Magnetic moments of Y3NiSi2 (Pnma)

The starting structure is that of Y3NiGe2 (Pnma), with Ge replaced by Si.

Method
VASP relaxed the atoms and the lattice in PBE, with PBE PAW potentials (Si, Ni_pv, Y_sv), a 520 eV cutoff, Gaussian smearing of 0.1 eV and 3×7×3 k-points along the computed cell's own vectors. The spins are collinear and spin–orbit coupling is left out, so no moment has an orbital part. An atom's moment is the part within a sphere round it, so the atoms' moments needn't add up to the cell's. In a test, a search of spin orders like the one below ended with antiparallel spins for three in four known antiferromagnets, and with parallel ones for seven in eight ferromagnets.

Computing times, on virtual CPUs of a shared server
Method | k-points | Work | Runs | Total CPU time
PBE (VASP) | 3×7×3 | 1 cell of 24 atoms, relaxed | 4 | 9.9 h
A total includes any relaxation, mostly from another method's geometry, and further runs for band edges, spin states, other properties or references, whose cells and meshes can differ.

The PBE formation energy is against the pure elements, each relaxed by the same method, and has no fitted corrections. In a test on known compounds, such values lay typically 0.05 eV per atom from measured enthalpies, and over 0.18 in one case of ten. It doesn't show whether the crystal is stable against other compounds.

Structure
The crystal is orthorhombic (Pnma). Its 24-atom cell in fractional coordinates:
a, b, c = 11.261, 4.113, 11.299 Å; α, β, γ = 90°, 90°, 90°
Si 0.4738 0.25 0.6865
Si 0.5262 0.75 0.3135
Si 0.0262 0.75 0.1865
Si 0.9738 0.25 0.8135
Si 0.3031 0.25 0.0057
Si 0.6969 0.75 0.9943
Si 0.1969 0.75 0.5057
Si 0.8031 0.25 0.4943
Ni 0.1306 0.25 0.1341
Ni 0.8694 0.75 0.8659
Ni 0.3694 0.75 0.6341
Ni 0.6306 0.25 0.3659
Y 0.0587 0.25 0.3752
Y 0.9413 0.75 0.6248
Y 0.4413 0.75 0.8752
Y 0.5587 0.25 0.1248
Y 0.2129 0.25 0.6959
Y 0.7871 0.75 0.3041
Y 0.2871 0.75 0.1959
Y 0.7129 0.25 0.8041
Y 0.3831 0.25 0.4399
Y 0.6169 0.75 0.5601
Y 0.1169 0.75 0.9399
Y 0.8831 0.25 0.0601

Spin moments in μB, in the same order of atoms:
PBE: 0.00 0.00 0.00 0.00 0.00 0.00 0.00 0.00 0.00 0.00 0.00 0.00 0.00 0.00 0.00 0.00 0.00 0.00 0.00 0.00 0.00 0.00 0.00 0.00

Results
Net spin moment of the 24-atom cell: PBE gives 0.03 μB
Formation energy: PBE gives −0.769 eV/atom
Volume: PBE gives 21.81 Å³ per atom

In PBE the state given has no atom with a moment of 0.1 μB or more, and no gap or one of under 0.1 eV. Its spins started with sizes of 1.5 μB on Ni. The crystal was first relaxed from a start with parallel spins, and two other patterns of signs were then tried at that geometry. The first state is the one given. The nearest other had no atom with a moment of 0.1 μB or more, with a net moment of 0.00 μB for this cell, and lay within 1 meV per atom of Ni of it, above or below. So small a difference leaves the true order open. The relaxation kept the symmetry of the atoms and their starting spins. Any distortions of under 0.02 Å were then averaged out.